MoTa2C3 (P-3m1)

This crystal was built from ZrTa2C3 (P-3m1; itself made from TaC by substitution) by replacing Zr by Mo.

Method
The DFT code relaxed the cell in PBEsol, with the DFT code's soft PAW datasets, plane waves to 420 eV, Gaussian smearing of 0.1 eV. A copy was also relaxed with the machine-learned potential PET-OMat-S.

Computing times, on virtual CPUs of a shared Intel Xeon (Granite Rapids) server
Method | k-points | One run
PBEsol | 14×14×5 | 27 s on 1 CPU
PET-OMat-S | n/a | under 1 s on 1 CPU
One run is the wall time to compute the 6-atom cell from scratch, at fixed geometry with those k-points, plus any analysis of its bands, orbitals and charges, which differs between methods.

A machine-learned potential finds that this structure, once disturbed, distorts and gains at least 12 meV per atom. The formation energy's elemental references include diamond-cubic C. The plasma energy is the unscreened one, from the bands' slopes on the Fermi surface, which was sampled on a fine grid of its own, and not on the k-mesh. It is not the plasmon's energy, which is shifted by transitions between bands. Among metals that have been measured, Drude fits to optical data mostly come within 10% of such values for simple and noble metals. They are up to about 40% lower for transition metals and their compounds, and lower still for strongly correlated ones. The mean over directions is a root mean square. Spin-orbit coupling can matter with Ta: in tests on metals with 5d elements, it lowered the plasma energy by 5% typically and 17% at most. The product ρλ of resistivity and mean free path follows from the Fermi surface alone, which was sampled on a fine grid of its own, and not on the k-mesh. It assumes one mean free path λ for all electrons, and gives neither ρ nor λ by itself. The smaller it is, the less resistivity a thin film's or wire's surfaces add. As a guide to real films it is rough: among metals that have been measured, fits to resistivity against thickness match it for some, and are larger for most, at times tenfold. The mean over directions is a harmonic one. Spin-orbit coupling can matter with Ta: in tests on W and Pt, it raised ρλ by 10 to 25%.

Structure
The crystal is trigonal (P-3m1). Its primitive cell in fractional coordinates:
a, b, c = 3.118, 3.118, 7.613 Å; α, β, γ = 90°, 90°, 120°
C 0.6667 0.3333 0.6638
C 0.3333 0.6667 0.3362
C 0 0 0
Mo 0 0 0.5
Ta 0.3333 0.6667 0.83
Ta 0.6667 0.3333 0.17

Stability
At 0 K, PBEsol finds no imaginary vibration at the zone centre, though PET-OMat-S finds it unstable, with imaginary vibration in a supercell of 24 atoms (down to 170i cm⁻¹).

Properties
Method | Formation energy (eV/atom) | Volume per atom (Å³) | Drude plasma energy (mean over directions), in eV | Resistivity times mean free path, ρλ (mean over directions), in 10⁻¹⁶ Ω m²
PBEsol | −0.423 | 10.68 | 6.34 | 8.12
PET-OMat-S | −0.380 | 10.96 | n/a | n/a

It has no band gap in PBEsol, and the states at the Fermi level are mainly Ta d and Mo d.